Relaxed structures: Sr3HfTi2O9

Hydrostatic pressure was applied to Sr3HfTi2O9. The atoms and the lattice relaxed at each pressure.

Sr3HfTi2O9 (P4/mmm), at 4 GPa, relaxed in PBE:
{"group": "P4/mmm", "cell": {"a": 3.996, "c": 11.885}, "sites": [["Hf", "1d", 0.5, 0.5, 0.5], ["O", "1c", 0.5, 0.5, 0], ["O", "2e", 0, 0.5, 0.5], ["O", "2h", 0.5, 0.5, 0.3241], ["O", "4i", 0, 0.5, 0.1625], ["Sr", "1a", 0, 0, 0], ["Sr", "2g", 0, 0, 0.3222], ["Ti", "2h", 0.5, 0.5, 0.1628]]}

Sr3HfTi2O9 (P4/mmm), at 8 GPa, relaxed in PBE:
{"group": "P4/mmm", "cell": {"a": 3.968, "c": 11.803}, "sites": [["Hf", "1d", 0.5, 0.5, 0.5], ["O", "1c", 0.5, 0.5, 0], ["O", "2e", 0, 0.5, 0.5], ["O", "2h", 0.5, 0.5, 0.3242], ["O", "4i", 0, 0.5, 0.1625], ["Sr", "1a", 0, 0, 0], ["Sr", "2g", 0, 0, 0.3226], ["Ti", "2h", 0.5, 0.5, 0.1628]]}

Sr3HfTi2O9 (P4/mmm), at 12 GPa, relaxed in PBE:
{"group": "P4/mmm", "cell": {"a": 3.942, "c": 11.728}, "sites": [["Hf", "1d", 0.5, 0.5, 0.5], ["O", "1c", 0.5, 0.5, 0], ["O", "2e", 0, 0.5, 0.5], ["O", "2h", 0.5, 0.5, 0.3243], ["O", "4i", 0, 0.5, 0.1626], ["Sr", "1a", 0, 0, 0], ["Sr", "2g", 0, 0, 0.323], ["Ti", "2h", 0.5, 0.5, 0.1628]]}

Sr3HfTi2O9 (P4/mmm), at 16 GPa, relaxed in PBE:
{"group": "P4/mmm", "cell": {"a": 3.919, "c": 11.659}, "sites": [["Hf", "1d", 0.5, 0.5, 0.5], ["O", "1c", 0.5, 0.5, 0], ["O", "2e", 0, 0.5, 0.5], ["O", "2h", 0.5, 0.5, 0.3244], ["O", "4i", 0, 0.5, 0.1626], ["Sr", "1a", 0, 0, 0], ["Sr", "2g", 0, 0, 0.3233], ["Ti", "2h", 0.5, 0.5, 0.1628]]}
